Relaxed structures: TaC

Hydrostatic pressure was applied to TaC. The atoms and the lattice relaxed at each pressure.

TaC (Fm-3m), at 5 GPa, relaxed in r2SCAN (our DFT code):
{"group": "Fm-3m", "cell": {"a": 4.441}, "sites": [["C", "4b", 0, 0, 0.5], ["Ta", "4a", 0, 0, 0]]}

TaC (Fm-3m), at 5 GPa, relaxed in PBE (CP2K):
{"group": "Fm-3m", "cell": {"a": 4.433}, "sites": [["C", "4b", 0, 0, 0.5], ["Ta", "4a", 0, 0, 0]]}

TaC (Fm-3m), at 10 GPa, relaxed in PBEsol (our DFT code):
{"group": "Fm-3m", "cell": {"a": 4.4}, "sites": [["C", "4b", 0, 0, 0.5], ["Ta", "4a", 0, 0, 0]]}

TaC (Fm-3m), at 10 GPa, relaxed in PBE (CP2K):
{"group": "Fm-3m", "cell": {"a": 4.413}, "sites": [["C", "4b", 0, 0, 0.5], ["Ta", "4a", 0, 0, 0]]}

TaC (Fm-3m), at 15 GPa, relaxed in PBEsol (our DFT code):
{"group": "Fm-3m", "cell": {"a": 4.381}, "sites": [["C", "4b", 0, 0, 0.5], ["Ta", "4a", 0, 0, 0]]}

TaC (Fm-3m), at 15 GPa, relaxed in PBE (GPAW):
{"group": "Fm-3m", "cell": {"a": 4.416}, "sites": [["C", "4b", 0, 0, 0.5], ["Ta", "4a", 0, 0, 0]]}

TaC (Fm-3m), at 15 GPa, relaxed in r2SCAN (our DFT code):
{"group": "Fm-3m", "cell": {"a": 4.402}, "sites": [["C", "4b", 0, 0, 0.5], ["Ta", "4a", 0, 0, 0]]}
